Relaxed structures from a DFT study of Li on Si's site in GeSi (F-43m)

They can include metastable forms and reference structures, such as a clean host or a free molecule. Learned potentials proposed many of the starting structures, and made any amorphous part.

A periodic cell (Ge64LiSi63, charge -1), relaxed in r2SCAN:
128
Lattice="-11.0936 0 11.0936 0 11.0936 11.0936 -11.0936 11.0936 0" pbc="T T T"
Ge -11.089 8.344 2.771
Ge -5.561 8.326 2.764
Si -9.652 9.72 4.133
Si -12.433 12.472 4.115
Si -4.157 4.157 4.152
Si -6.933 6.933 4.162
Ge -5.546 0.001 5.547
Ge -2.756 2.773 5.529
Ge -11.098 5.547 5.55
Ge -5.547 5.545 5.546
Ge -13.863 8.323 5.543
Ge -8.33 8.323 5.539
Ge -11.069 11.085 5.525
Si -6.941 4.158 6.935
Si -9.709 6.947 6.924
Si -4.161 6.933 6.933
Si -12.477 9.72 6.922
Si -6.931 9.708 6.923
Si -15.255 12.479 6.933
Si -9.704 12.482 6.925
Si -12.474 15.249 6.93
Ge -5.566 2.774 8.336
Ge -13.868 5.546 8.321
Ge -2.777 5.541 8.318
Ge -8.326 5.574 8.298
Ge -16.645 8.323 8.325
Ge -11.097 8.33 8.313
Ge -5.546 8.331 8.32
Ge -13.869 11.097 8.32
Ge -8.318 11.094 8.315
Ge -11.09 13.862 8.319
Ge -11.089 19.411 8.323
Si -9.71 4.185 9.683
Si -12.487 6.946 9.702
Si -6.933 6.936 9.705
Si -15.268 9.721 9.713
Si -9.705 9.711 9.703
Si -4.149 9.709 9.704
Si -12.481 12.483 9.707
Si -6.93 12.48 9.704
Si -15.259 15.248 9.714
Si -9.708 15.256 9.706
Si -12.485 18.023 9.702
Si -18.074 12.472 9.751
Ge -8.277 2.91 11.048
Ge -16.637 5.547 11.091
Ge -11.101 5.56 11.087
Ge -5.53 5.569 11.098
Ge -19.418 8.344 11.097
Ge -13.876 8.33 11.091
Ge -8.32 8.324 11.094
Ge -16.667 11.086 11.121
Ge -11.094 11.093 11.094
Ge -5.541 11.094 11.092
Ge -13.87 13.862 11.098
Ge -8.317 13.867 11.091
Ge -11.094 16.642 11.094
Ge -13.859 19.414 11.1
Ge -22.116 11.146 11.156
Si -12.452 20.808 12.425
Si -12.496 4.179 12.479
Si -15.263 6.948 12.48
Si -9.706 6.933 12.481
Si -18.063 9.725 12.536
Si -12.485 9.711 12.483
Si -6.931 9.711 12.479
Si -15.265 12.482 12.484
Si -9.708 12.484 12.48
Si -4.15 12.482 12.477
Li -20.81 12.582 12.463
Si -18.007 15.274 12.488
Si -12.482 15.255 12.48
Si -6.932 15.256 12.48
Si -15.247 18.038 12.481
Si -9.709 18.035 12.479
Ge -19.494 11.165 13.798
Ge -13.84 22.181 13.839
Ge -11.125 2.905 13.915
Ge -13.887 5.571 13.861
Ge -11.094 8.323 13.867
Ge -5.538 8.331 13.87
Ge -13.874 11.094 13.87
Ge -8.321 11.094 13.867
Ge -16.659 13.849 13.883
Ge -11.097 13.866 13.871
Ge -5.546 13.862 13.862
Ge -13.868 16.641 13.87
Ge -8.323 16.642 13.865
Ge -19.404 16.655 13.877
Si -18.052 12.414 15.23
Si -15.262 15.249 15.25
Si -12.472 18.033 15.246
Si -15.238 20.814 15.248
Si -12.483 6.936 15.254
Si -15.267 9.708 15.255
Si -9.709 9.711 15.257
Si -12.485 12.479 15.258
Si -6.934 12.483 15.254
Si -20.792 15.278 15.28
Si -9.708 15.256 15.255
Si -18.019 18.042 15.261
Ge -13.869 8.33 16.64
Ge -8.317 8.33 16.648
Ge -16.64 11.114 16.642
Ge -11.095 11.095 16.646
Ge -19.398 13.849 16.626
Ge -13.87 13.87 16.644
Ge -8.325 13.863 16.641
Ge -16.638 16.641 16.644
Ge -11.09 5.571 16.659
Si -12.485 9.709 18.036
Si -15.255 12.473 18.026
Si -9.71 12.482 18.037
Si -18.03 15.248 18.021
Si -12.475 15.246 18.037
Si -20.8 18.037 18.033
Si -15.253 18.033 18.029
Si -18.032 20.814 18.041
Ge -13.87 11.115 19.41
Ge -11.107 13.848 19.435
Ge -16.636 13.87 19.412
Ge -19.411 16.641 19.414
Ge -19.442 22.178 19.438
Si -12.455 12.409 20.824
Si -15.242 15.245 20.808
Si -18.035 18.033 20.81
Si -20.858 20.803 20.822
Ge -13.843 13.846 22.176

A periodic cell (Ge64LiSi63, charge +1), relaxed in r2SCAN:
128
Lattice="-11.0936 0 11.0936 0 11.0936 11.0936 -11.0936 11.0936 0" pbc="T T T"
Ge -8.374 11.081 2.727
Ge -5.551 2.785 2.773
Ge -8.317 5.563 2.778
Ge -11.082 8.336 2.793
Ge -0.225 2.929 2.89
Si -4.167 4.174 4.159
Si -6.929 6.949 4.165
Si -9.668 9.71 4.162
Si -12.511 12.454 4.193
Ge -5.551 0.007 5.542
Ge -8.32 2.785 5.543
Ge -11.094 5.558 5.544
Ge -13.865 8.332 5.546
Ge -11.07 11.093 5.549
Ge -2.788 2.811 5.57
Ge -5.539 5.57 5.553
Ge -0.009 5.582 5.577
Ge -8.307 8.333 5.562
Si -6.934 4.175 6.926
Si -9.715 6.959 6.922
Si -4.149 6.952 6.945
Si -12.477 9.72 6.93
Si -6.92 9.724 6.941
Si -15.252 12.471 6.935
Si -9.703 12.49 6.937
Si -12.472 15.265 6.954
Ge -5.524 2.81 8.305
Ge -13.871 5.565 8.317
Ge -8.302 5.602 8.287
Ge -2.758 5.582 8.337
Ge -16.642 8.332 8.322
Ge -11.092 8.339 8.32
Ge -5.526 8.349 8.333
Ge -13.863 11.099 8.326
Ge -8.313 11.106 8.326
Ge -11.084 13.873 8.331
Si -9.736 4.221 9.649
Si -12.489 6.959 9.7
Si -6.925 6.954 9.713
Si -15.26 9.72 9.711
Si -9.704 9.722 9.707
Si -4.134 9.736 9.724
Si -17.996 12.455 9.676
Si -12.477 12.49 9.711
Si -6.93 12.497 9.71
Si -15.235 15.265 9.716
Si -9.703 15.267 9.715
Si -12.457 18.056 9.73
Ge -8.213 2.928 10.865
Ge -16.644 5.558 11.093
Ge -11.097 5.585 11.089
Ge -5.52 5.58 11.085
Ge -19.396 8.336 11.104
Ge -13.869 8.34 11.095
Ge -8.317 8.34 11.096
Ge -16.641 11.095 11.118
Ge -11.091 11.103 11.097
Ge -5.543 11.112 11.099
Ge -13.857 13.874 11.103
Ge -8.319 13.877 11.1
Ge -11.08 16.655 11.108
Ge -13.823 19.467 11.11
Ge -22.049 11.252 11.227
Si -12.533 4.217 12.45
Si -15.267 6.96 12.471
Si -9.708 6.954 12.48
Si -18.031 9.714 12.516
Si -12.481 9.723 12.484
Si -6.928 9.722 12.482
Si -15.251 12.491 12.484
Si -9.705 12.49 12.483
Si -4.157 12.5 12.483
Si -18.031 15.244 12.481
Si -12.474 15.268 12.484
Si -6.935 15.27 12.483
Si -15.226 18.059 12.496
Si -9.699 18.052 12.489
Si -12.404 20.871 12.498
Li -20.46 12.999 12.815
Ge -13.899 5.601 13.884
Ge -8.332 5.554 13.857
Ge -16.63 8.337 13.88
Ge -11.092 8.34 13.87
Ge -5.55 8.327 13.868
Ge -13.863 11.107 13.875
Ge -8.32 11.102 13.868
Ge -2.783 11.097 13.862
Ge -16.656 13.846 13.878
Ge -11.088 13.878 13.869
Ge -13.864 16.645 13.872
Si -18.051 12.415 15.23
Si -15.267 15.257 15.247
Si -12.474 6.954 15.262
Si -15.247 9.724 15.268
Si -9.706 9.721 15.26
Si -12.478 12.498 15.257
Si -6.935 12.492 15.252
Si -20.801 15.248 15.256
Si -9.704 15.27 15.253
Si -18.03 18.028 15.251
Si -12.482 18.039 15.255
Si -15.256 20.804 15.254
Ge -8.32 8.326 16.637
Ge -11.089 11.112 16.644
Ge -19.403 13.847 16.626
Ge -13.873 13.879 16.639
Ge -16.643 16.646 16.639
Ge -13.854 8.349 16.661
Ge -16.621 11.117 16.661
Si -15.234 12.492 18.047
Si -9.705 12.5 18.029
Si -18.033 15.257 18.016
Si -12.491 15.273 18.019
Si -15.258 18.042 18.023
Si -18.027 20.803 18.023
Si -12.463 9.736 18.053
Si -20.786 18.059 18.056
Ge -13.834 11.13 19.447
Ge -8.325 11.096 19.403
Ge -16.642 13.879 19.41
Ge -11.111 13.881 19.4
Ge -19.409 16.644 19.418
Ge -22.171 19.465 19.456
Si -15.261 15.273 20.791
Si -18.027 18.04 20.799
Si -12.42 12.484 20.859
Si -20.786 20.869 20.873
Ge -13.879 13.88 22.17

A periodic cell (Ge64LiSi63, charge -2, atomic moments summing to 0.6 μB), relaxed in r2SCAN:
128
Lattice="-11.0936 0 11.0936 0 11.0936 11.0936 -11.0936 11.0936 0" pbc="T T T"
Ge -11.095 8.336 2.772
Ge -13.84 11.085 2.756
Si -9.658 9.721 4.129
Si -12.454 12.494 4.133
Si -4.158 4.159 4.157
Si -6.934 6.935 4.159
Ge -5.548 5.544 5.546
Ge -8.338 8.321 5.536
Ge -11.08 11.082 5.519
Ge -13.861 13.856 5.54
Si -6.937 4.159 6.936
Si -9.706 6.942 6.925
Si -4.161 6.936 6.932
Si -12.476 9.714 6.922
Si -6.934 9.706 6.92
Si -15.256 12.479 6.931
Si -9.71 12.479 6.919
Si -12.479 15.253 6.927
Ge -11.096 2.751 8.35
Ge -2.776 5.541 8.318
Ge -8.334 5.56 8.302
Ge -11.098 8.321 8.315
Ge -5.55 8.326 8.319
Ge -19.431 11.083 8.347
Ge -13.868 11.09 8.319
Ge -8.322 11.092 8.311
Ge -16.647 13.855 8.325
Ge -11.094 13.861 8.315
Ge -5.544 13.864 8.318
Ge -8.319 16.636 8.315
Si -9.685 4.167 9.7
Si -12.478 6.931 9.708
Si -6.935 6.932 9.701
Si -15.264 9.714 9.71
Si -9.706 9.708 9.703
Si -4.152 9.708 9.702
Si -18.054 12.493 9.733
Si -12.481 12.48 9.706
Si -6.934 12.476 9.703
Si -15.26 15.253 9.708
Si -9.71 15.252 9.703
Si -12.484 18.026 9.703
Ge -13.838 2.751 11.091
Ge -8.299 2.838 11.082
Ge -11.094 5.536 11.093
Ge -19.415 8.336 11.092
Ge -13.871 8.321 11.089
Ge -8.322 8.318 11.092
Ge -16.667 11.082 11.108
Ge -11.094 11.089 11.092
Ge -5.542 11.092 11.092
Ge -13.872 13.861 11.093
Ge -8.319 13.864 11.091
Ge -11.095 16.638 11.092
Ge -16.628 16.656 11.101
Ge -13.864 19.41 11.103
Ge -22.119 11.129 11.159
Si -12.459 20.807 12.429
Si -12.487 4.167 12.502
Si -15.261 6.942 12.482
Si -9.708 6.93 12.479
Si -18.058 9.722 12.529
Si -12.484 9.707 12.481
Si -6.933 9.709 12.477
Si -15.267 12.479 12.477
Si -9.709 12.481 12.478
Si -4.15 12.478 12.48
Li -20.817 12.579 12.46
Si -18.017 15.267 12.464
Si -12.484 15.252 12.477
Si -6.933 15.253 12.48
Si -15.251 18.035 12.477
Si -9.71 18.034 12.477
Ge -16.651 8.321 13.85
Ge -19.494 11.151 13.788
Ge -11.102 2.835 13.885
Ge -13.884 5.559 13.854
Ge -11.095 8.319 13.866
Ge -13.875 11.092 13.865
Ge -8.322 11.091 13.866
Ge -16.667 13.849 13.871
Ge -11.096 13.864 13.868
Ge -5.545 13.861 13.864
Ge -19.412 16.638 13.869
Ge -13.873 16.636 13.868
Ge -8.323 16.639 13.864
Ge -16.638 19.416 13.87
Si -18.059 12.414 15.222
Si -15.263 15.239 15.245
Si -12.475 18.026 15.247
Si -15.242 20.808 15.247
Si -12.485 6.932 15.252
Si -15.267 9.706 15.253
Si -9.71 9.709 15.255
Si -12.484 12.476 15.254
Si -6.934 12.48 15.253
Si -20.818 15.267 15.263
Si -9.707 15.253 15.254
Si -18.026 18.028 15.255
Ge -13.868 8.326 16.637
Ge -16.645 11.111 16.636
Ge -11.095 11.093 16.645
Ge -19.41 13.849 16.613
Ge -13.87 13.864 16.644
Ge -8.323 13.861 16.642
Ge -16.641 16.63 16.64
Ge -11.098 16.634 16.645
Ge -19.411 19.416 16.643
Ge -13.867 19.408 16.639
Ge -16.641 22.181 16.639
Ge -22.178 16.656 16.652
Si -12.485 9.708 18.034
Si -15.257 12.468 18.025
Si -9.706 12.478 18.038
Si -18.036 15.239 18.017
Si -12.471 15.237 18.041
Si -20.804 18.035 18.03
Si -15.253 18.021 18.027
Si -18.034 20.808 18.038
Ge -13.868 11.114 19.412
Ge -13.865 16.631 19.416
Ge -22.178 19.41 19.415
Ge -16.642 19.409 19.414
Si -12.451 12.408 20.829
Si -15.241 15.237 20.809
Si -18.034 18.026 20.805
Si -20.853 20.805 20.82
Ge -16.636 16.634 22.183

A periodic cell (Ge64LiSi63, charge -3), relaxed in r2SCAN:
128
Lattice="-11.0936 0 11.0936 0 11.0936 11.0936 -11.0936 11.0936 0" pbc="T T T"
Ge -5.536 2.777 2.774
Ge -8.321 5.562 2.774
Ge -11.089 8.361 2.768
Ge -13.83 11.101 2.77
Si -9.653 9.733 4.135
Si -12.46 12.537 4.141
Si -4.145 4.168 4.162
Si -6.929 6.951 4.163
Ge -5.55 5.548 5.543
Ge -13.862 8.323 5.543
Ge -8.341 8.329 5.544
Ge -11.091 11.1 5.511
Ge -13.866 13.85 5.546
Ge -8.32 2.777 5.557
Ge -11.098 5.555 5.551
Ge -16.636 11.092 5.553
Si -6.93 4.168 6.947
Si -9.698 6.941 6.928
Si -4.161 6.938 6.932
Si -12.469 9.721 6.922
Si -6.93 9.707 6.922
Si -15.254 12.495 6.933
Si -9.707 12.482 6.911
Si -12.483 15.261 6.92
Ge -13.865 5.544 8.323
Ge -8.343 5.557 8.316
Ge -16.645 8.324 8.326
Ge -11.1 8.318 8.317
Ge -5.55 8.329 8.325
Ge -13.874 11.094 8.316
Ge -8.322 11.098 8.309
Ge -16.641 13.85 8.321
Ge -11.094 13.869 8.308
Ge -13.864 16.642 8.322
Ge -11.089 2.771 8.357
Ge -19.419 11.102 8.359
Si -9.648 4.143 9.722
Si -12.468 6.92 9.72
Si -6.931 6.925 9.703
Si -15.268 9.722 9.72
Si -9.703 9.703 9.703
Si -4.148 9.708 9.704
Si -18.047 12.54 9.727
Si -12.484 12.486 9.702
Si -6.93 12.479 9.703
Si -15.266 15.261 9.703
Si -9.712 15.259 9.702
Si -12.484 18.044 9.703
Ge -13.83 2.772 11.098
Ge -11.089 5.507 11.098
Ge -16.637 5.556 11.09
Ge -13.871 8.319 11.088
Ge -8.322 8.311 11.096
Ge -19.422 8.363 11.1
Ge -22.14 11.149 11.146
Ge -16.68 11.103 11.099
Ge -11.098 11.092 11.09
Ge -5.536 11.099 11.097
Ge -19.449 13.836 11.13
Ge -13.879 13.869 11.093
Ge -8.319 13.873 11.091
Ge -16.64 16.647 11.114
Ge -11.094 16.655 11.094
Ge -13.866 19.422 11.115
Si -18.043 15.237 12.423
Si -12.457 20.825 12.426
Si -12.461 4.139 12.539
Si -15.258 6.941 12.489
Si -9.707 6.909 12.48
Si -18.055 9.736 12.537
Si -12.484 9.704 12.485
Si -6.928 9.704 12.477
Li -20.806 12.528 12.467
Si -15.275 12.483 12.479
Si -9.707 12.481 12.48
Si -4.139 12.483 12.482
Si -12.484 15.259 12.475
Si -6.93 15.26 12.484
Si -15.251 18.032 12.469
Si -9.707 18.048 12.48
Ge -13.868 5.554 13.842
Ge -16.644 8.33 13.845
Ge -19.474 11.157 13.813
Ge -22.148 13.825 13.829
Ge -11.091 8.311 13.866
Ge -13.879 11.098 13.866
Ge -8.317 11.093 13.87
Ge -16.677 13.866 13.863
Ge -11.096 13.873 13.869
Ge -19.418 16.603 13.864
Ge -13.872 16.648 13.87
Ge -16.636 19.41 13.873
Si -18.05 12.428 15.231
Si -20.858 15.233 15.235
Si -15.265 15.243 15.24
Si -18.038 18.012 15.244
Si -12.466 18.04 15.238
Si -15.241 20.813 15.243
Si -12.484 6.924 15.255
Si -15.265 9.706 15.257
Si -9.71 9.704 15.259
Si -12.484 12.479 15.257
Si -6.928 12.485 15.258
Si -9.703 15.26 15.257
Ge -13.862 8.328 16.637
Ge -16.642 11.117 16.639
Ge -19.418 13.867 16.604
Ge -13.872 13.874 16.644
Ge -22.166 16.646 16.639
Ge -16.64 16.638 16.641
Ge -19.408 19.411 16.646
Ge -11.091 11.099 16.652
Si -12.483 9.708 18.039
Si -15.255 12.474 18.025
Si -9.705 12.483 18.048
Si -18.041 15.244 18.017
Si -12.467 15.242 18.038
Si -20.811 18.031 18.029
Si -15.253 18.03 18.029
Si -18.039 20.814 18.041
Ge -13.868 11.12 19.413
Ge -16.636 13.874 19.409
Ge -19.411 16.649 19.41
Ge -22.166 19.422 19.416
Si -12.46 12.427 20.821
Si -15.243 15.243 20.814
Si -18.043 18.042 20.816
Si -20.858 20.828 20.826

A periodic cell (Ge64LiSi63, charge -1), relaxed in r2SCAN:
128
Lattice="-11.0936 0 11.0936 0 11.0936 11.0936 -11.0936 11.0936 0" pbc="T T T"
Ge -5.542 2.782 2.776
Ge -8.321 5.555 2.773
Ge -11.091 8.339 2.771
Ge -13.838 11.12 2.776
Si -9.689 9.734 4.142
Si -12.46 12.551 4.139
Si -4.158 4.173 4.166
Si -6.936 6.944 4.163
Ge -5.542 0.005 5.544
Ge -8.321 2.778 5.55
Ge -2.776 2.776 5.549
Ge -11.097 5.552 5.548
Ge -13.864 8.332 5.544
Ge -8.328 8.328 5.547
Ge -11.097 11.12 5.517
Ge -5.551 5.553 5.551
Si -6.939 4.166 6.944
Si -9.71 6.939 6.933
Si -4.165 6.945 6.939
Si -12.47 9.725 6.92
Si -6.942 9.717 6.934
Si -15.252 12.488 6.932
Si -9.711 12.491 6.921
Si -12.487 15.265 6.933
Ge -11.093 2.776 8.334
Ge -5.541 2.773 8.315
Ge -13.866 5.554 8.323
Ge -8.33 5.553 8.325
Ge -2.778 5.552 8.325
Ge -16.639 8.327 8.319
Ge -11.095 8.328 8.316
Ge -5.553 8.329 8.327
Ge -19.411 11.095 8.326
Ge -13.864 11.099 8.315
Ge -8.327 11.109 8.319
Ge -11.096 13.875 8.317
Si -9.698 4.154 9.73
Si -12.474 6.937 9.711
Si -6.942 6.937 9.716
Si -15.253 9.717 9.707
Si -9.708 9.714 9.706
Si -4.159 9.718 9.714
Si -18.032 12.5 9.711
Si -12.482 12.489 9.706
Si -6.931 12.488 9.706
Si -15.264 15.259 9.713
Si -9.709 15.261 9.705
Si -12.483 18.038 9.709
Ge -13.84 2.785 11.11
Ge -16.635 5.549 11.09
Ge -11.104 5.537 11.108
Ge -5.552 5.553 11.103
Ge -19.409 8.33 11.089
Ge -13.868 8.324 11.091
Ge -8.326 8.329 11.101
Ge -2.772 8.329 11.1
Ge -16.649 11.095 11.092
Ge -11.097 11.1 11.095
Ge -5.543 11.108 11.1
Ge -19.402 13.861 11.079
Ge -13.872 13.871 11.096
Ge -8.319 13.876 11.093
Ge -11.094 16.648 11.094
Si -12.47 4.162 12.539
Si -15.251 6.936 12.482
Si -9.712 6.933 12.483
Si -18.019 9.703 12.499
Si -12.485 9.712 12.483
Si -6.931 9.715 12.481
Li -20.828 12.454 12.5
Si -15.266 12.486 12.479
Si -9.707 12.488 12.48
Si -4.148 12.492 12.483
Si -18.053 15.247 12.471
Si -12.483 15.26 12.48
Si -6.931 15.261 12.483
Si -15.254 18.034 12.482
Si -9.706 18.04 12.478
Si -12.462 20.828 12.462
Ge -22.137 13.85 13.819
Ge -8.338 5.537 13.877
Ge -13.873 5.562 13.862
Ge -16.629 8.31 13.86
Ge -11.097 8.326 13.87
Ge -5.543 8.329 13.869
Ge -19.383 11.074 13.855
Ge -13.874 11.102 13.867
Ge -8.32 11.101 13.87
Ge -16.657 13.871 13.866
Ge -11.096 13.872 13.869
Ge -13.87 16.647 13.87
Si -18.048 12.469 15.24
Si -20.861 15.256 15.245
Si -18.034 18.03 15.245
Si -15.24 20.818 15.243
Si -12.485 6.939 15.26
Si -15.264 9.714 15.254
Si -9.709 9.712 15.257
Si -12.485 12.485 15.258
Si -6.931 12.489 15.254
Si -15.263 15.258 15.251
Si -9.706 15.26 15.255
Si -12.477 18.038 15.25
Ge -11.09 5.559 16.649
Ge -13.869 8.331 16.642
Ge -8.318 8.323 16.64
Ge -16.646 11.104 16.642
Ge -11.093 11.102 16.645
Ge -19.431 13.88 16.616
Ge -13.872 13.877 16.643
Ge -16.645 16.65 16.638
Si -12.48 9.715 18.036
Si -15.255 12.485 18.026
Si -9.705 12.486 18.037
Si -18.033 15.252 18.015
Si -12.478 15.256 18.034
Si -20.803 18.029 18.024
Si -15.252 18.035 18.024
Si -18.027 20.808 18.025
Ge -13.869 11.106 19.416
Ge -16.638 13.876 19.411
Ge -19.411 16.643 19.408
Ge -22.18 19.405 19.402
Si -12.467 12.468 20.819
Si -15.241 15.25 20.807
Si -18.026 18.03 20.799
Si -20.817 20.796 20.791
Ge -11.081 11.073 22.152

A periodic cell (Ge64LiSi63, charge -2, atomic moments summing to 0.6 μB), relaxed in r2SCAN:
128
Lattice="-11.0936 0 11.0936 0 11.0936 11.0936 -11.0936 11.0936 0" pbc="T T T"
Ge -5.542 2.772 2.771
Ge -11.09 8.349 2.767
Ge -13.835 11.106 2.771
Si -9.671 9.736 4.133
Si -12.462 12.543 4.136
Si -4.16 4.165 4.164
Si -6.938 6.942 4.16
Ge -5.556 5.547 5.547
Ge -11.1 5.552 5.547
Ge -13.866 8.325 5.543
Ge -8.336 8.327 5.544
Ge -2.776 8.325 5.547
Ge -16.635 11.091 5.548
Ge -11.094 11.108 5.51
Ge -13.866 13.858 5.543
Si -6.938 4.159 6.943
Si -9.705 6.935 6.93
Si -4.165 6.934 6.936
Si -12.469 9.72 6.917
Si -6.937 9.708 6.928
Si -15.248 12.489 6.926
Si -9.707 12.482 6.915
Si -12.486 15.257 6.931
Ge -11.1 2.769 8.342
Ge -13.866 5.547 8.323
Ge -8.336 5.547 8.324
Ge -16.643 8.322 8.32
Ge -11.097 8.321 8.314
Ge -5.553 8.323 8.323
Ge -19.421 11.089 8.34
Ge -13.869 11.091 8.312
Ge -8.326 11.098 8.314
Ge -16.633 13.853 8.311
Ge -11.093 13.865 8.313
Ge -13.869 16.639 8.326
Si -9.691 4.146 9.726
Si -12.472 6.928 9.715
Si -6.937 6.927 9.709
Si -15.259 9.714 9.711
Si -9.707 9.706 9.704
Si -4.158 9.707 9.707
Si -18.028 12.503 9.706
Si -12.486 12.483 9.702
Si -6.932 12.478 9.703
Si -15.264 15.252 9.709
Si -9.709 15.255 9.703
Si -12.482 18.035 9.708
Ge -13.838 2.776 11.102
Ge -16.638 5.55 11.088
Ge -11.103 5.523 11.109
Ge -19.417 8.345 11.094
Ge -13.871 8.318 11.09
Ge -8.325 8.317 11.095
Ge -22.157 11.115 11.095
Ge -16.661 11.089 11.098
Ge -11.099 11.094 11.091
Ge -5.543 11.097 11.097
Ge -19.399 13.859 11.078
Ge -13.875 13.864 11.097
Ge -8.32 13.868 11.091
Ge -16.645 16.639 11.105
Ge -11.092 16.645 11.096
Ge -13.867 19.419 11.105
Si -12.458 20.826 12.442
Si -12.469 4.146 12.542
Si -15.253 6.931 12.486
Si -9.71 6.924 12.481
Si -18.035 9.712 12.521
Si -12.486 9.706 12.482
Si -6.933 9.705 12.479
Li -20.797 12.482 12.462
Si -15.271 12.48 12.482
Si -9.709 12.48 12.479
Si -4.146 12.481 12.478
Si -18.047 15.24 12.461
Si -12.484 15.256 12.478
Si -6.931 15.255 12.481
Si -15.252 18.027 12.475
Si -9.707 18.041 12.479
Ge -19.422 11.12 13.827
Ge -22.136 13.826 13.812
Ge -13.873 5.551 13.856
Ge -16.634 8.312 13.853
Ge -11.097 8.316 13.867
Ge -13.876 11.096 13.867
Ge -8.32 11.095 13.868
Ge -16.665 13.862 13.871
Ge -11.097 13.867 13.868
Ge -19.431 16.616 13.873
Ge -13.871 16.644 13.871
Ge -8.324 16.644 13.865
Ge -16.636 19.413 13.868
Si -18.045 12.443 15.241
Si -20.864 15.238 15.239
Si -15.264 15.249 15.249
Si -18.038 18.022 15.242
Si -12.473 18.039 15.242
Si -15.242 20.813 15.241
Si -12.488 6.93 15.258
Si -15.265 9.707 15.255
Si -9.71 9.705 15.255
Si -12.484 12.478 15.258
Si -6.931 12.482 15.256
Si -9.708 15.255 15.256
Ge -16.643 11.105 16.643
Ge -11.094 11.094 16.646
Ge -19.423 13.87 16.609
Ge -13.872 13.871 16.643
Ge -8.326 13.863 16.646
Ge -22.18 16.641 16.642
Ge -16.646 16.643 16.638
Ge -19.414 19.411 16.643
Si -12.484 9.707 18.036
Si -15.256 12.475 18.025
Si -9.711 12.479 18.042
Si -18.037 15.245 18.015
Si -12.476 15.249 18.033
Si -20.81 18.022 18.023
Si -15.253 18.027 18.025
Si -18.034 20.808 18.031
Ge -13.874 11.105 19.412
Ge -16.639 13.87 19.41
Ge -19.411 16.643 19.409
Ge -22.175 19.404 19.404
Si -12.473 12.443 20.814
Si -15.244 15.244 20.809
Si -18.036 18.035 20.807
Si -20.844 20.804 20.806

A periodic cell (Ge64LiSi63, charge +1), relaxed in r2SCAN:
128
Lattice="-11.0936 0 11.0936 0 11.0936 11.0936 -11.0936 11.0936 0" pbc="T T T"
Ge -8.448 11.073 2.657
Ge -5.549 2.783 2.775
Ge -0.185 2.892 2.843
Ge -8.314 5.553 2.78
Ge -11.084 8.32 2.798
Si -4.163 4.171 4.159
Si -6.93 6.945 4.164
Si -9.678 9.705 4.16
Si -12.495 12.457 4.18
Ge -5.546 0.004 5.547
Ge -8.319 2.783 5.544
Ge -11.093 5.553 5.549
Ge -13.865 8.323 5.546
Ge -11.073 11.089 5.55
Ge -8.315 13.841 5.526
Ge -2.778 2.808 5.563
Ge -5.54 5.567 5.552
Ge -0.025 5.598 5.583
Ge -8.307 8.334 5.556
Si -6.934 4.173 6.928
Si -4.151 6.949 6.941
Si -9.711 6.958 6.922
Si -12.482 9.716 6.93
Si -6.922 9.72 6.938
Si -15.252 12.475 6.935
Si -9.706 12.488 6.937
Si -12.474 15.265 6.954
Ge -5.531 2.808 8.314
Ge -13.87 5.554 8.318
Ge -8.301 5.599 8.291
Ge -2.758 5.585 8.335
Ge -16.642 8.323 8.322
Ge -11.093 8.336 8.318
Ge -5.519 8.354 8.329
Ge -13.864 11.101 8.325
Ge -8.312 11.104 8.323
Ge -11.086 13.873 8.33
Si -9.733 4.221 9.655
Si -12.492 6.957 9.698
Si -6.928 6.964 9.705
Si -15.26 9.717 9.708
Si -9.705 9.721 9.704
Si -4.129 9.735 9.728
Si -18.009 12.46 9.69
Si -12.478 12.489 9.711
Si -6.926 12.491 9.709
Si -15.233 15.265 9.712
Si -9.701 15.263 9.713
Si -12.456 18.055 9.731
Ge -8.261 2.89 10.905
Ge -16.638 5.553 11.095
Ge -11.098 5.586 11.089
Ge -5.512 5.596 11.068
Ge -19.392 8.321 11.103
Ge -13.871 8.337 11.096
Ge -8.317 8.343 11.096
Ge -16.643 11.091 11.115
Ge -11.091 11.1 11.097
Ge -5.538 11.109 11.101
Ge -13.859 13.873 11.102
Ge -8.316 13.871 11.097
Ge -11.082 16.649 11.106
Ge -13.81 19.474 11.11
Ge -21.999 11.261 11.276
Si -12.526 4.215 12.453
Si -15.266 6.959 12.476
Si -9.71 6.956 12.478
Si -18.036 9.711 12.509
Si -12.484 9.722 12.483
Si -6.925 9.721 12.484
Si -15.253 12.488 12.48
Si -9.703 12.487 12.484
Si -4.154 12.499 12.485
Si -18.016 15.263 12.457
Si -12.476 15.263 12.486
Si -6.932 15.264 12.481
Si -9.698 18.037 12.49
Si -15.221 18.063 12.496
Si -12.392 20.875 12.513
Li -19.959 13.419 13.304
Ge -13.894 5.597 13.886
Ge -8.332 5.556 13.855
Ge -16.638 8.337 13.88
Ge -11.091 8.344 13.87
Ge -5.549 8.324 13.87
Ge -13.867 11.105 13.875
Ge -8.316 11.101 13.871
Ge -2.782 11.096 13.868
Ge -16.665 13.84 13.872
Ge -11.091 13.871 13.87
Ge -13.872 16.637 13.873
Si -18.072 12.388 15.211
Si -15.274 15.247 15.249
Si -12.481 6.963 15.259
Si -15.251 9.72 15.264
Si -9.703 9.72 15.262
Si -12.479 12.491 15.261
Si -6.93 12.489 15.257
Si -20.822 15.265 15.269
Si -9.706 15.264 15.255
Si -18.027 18.025 15.254
Si -12.485 18.025 15.256
Si -15.254 20.799 15.256
Ge -8.317 8.323 16.638
Ge -11.086 11.109 16.648
Ge -13.875 13.873 16.641
Ge -16.642 16.642 16.64
Ge -13.859 8.354 16.665
Ge -16.623 11.11 16.658
Si -9.702 12.499 18.033
Si -18.031 15.248 18.01
Si -12.488 15.264 18.022
Si -15.255 18.035 18.026
Si -18.024 20.799 18.025
Si -12.46 9.734 18.057
Si -15.23 12.483 18.051
Si -20.785 18.063 18.061
Ge -8.319 11.095 19.403
Ge -16.639 13.873 19.408
Ge -11.107 13.877 19.408
Ge -19.408 16.637 19.411
Ge -13.82 11.125 19.46
Ge -22.171 19.472 19.467
Si -15.258 15.263 20.794
Si -18.026 18.026 20.797
Si -12.395 12.48 20.884
Si -20.77 20.873 20.884
Ge -13.871 13.876 22.173
